CdHgAsCl (P3m1)

The starting structure is that of CdS (P6_3mc), with half of the Cd replaced by Hg and S replaced by equal parts of As and Cl in one ordered arrangement.

Method
Structure relaxed by PBE+D3(BJ) in the program GPAW. Relaxed separately: LDA (VASP).

Computing times, on virtual CPUs of a shared server
Method | k-points | One run
PBE+D3(BJ) (GPAW) | 9×9×5 | 1.8 min on 2 CPUs
LDA (VASP) | 9×9×5 | not given
r2SCAN+rVV10 (VASP) | 9×9×5 | not given
HSE06 (VASP) | 5×5×3 | not given
One run is the wall time to compute the 4-atom cell from scratch, at fixed geometry with those k-points, plus any analysis of its bands, orbitals and charges, which differs between methods.

A machine-learned potential finds that this structure, once disturbed, distorts and gains at least 35 meV per atom. The density of states is a broadened average over interpolated bands, and can be 20% or more from the value at the Fermi level itself. The Fermi velocity is from interpolated bands, which at times puts it 10 to 20% too low.

Properties
Method | Formation energy (eV/atom) | Volume per atom (Å³) | Density of states at E_F (states/eV per atom) | Mean Fermi velocity (10⁵ m/s)
PBE+D3(BJ) | −0.266 | 29.94 | 0.16 | 3.6
LDA | −0.289 | 28.06 | 0.15 | 3.8

It has no band gap in PBE+D3(BJ).

Stability
At 0 K, local-orbital optB88-vdW in the program CP2K finds no imaginary vibration at the zone centre.

Structure
The crystal is trigonal (P3m1). Its primitive cell in POSCAR format:
CdHgAsCl
1.0
4.4711 0 0
-2.2356 3.8721 0
0 0 6.9172
Cl As Cd Hg
1 1 1 1
Direct
0 0 0.8861
0.6667 0.3333 0.408
0.6667 0.3333 0.0347
0 0 0.4252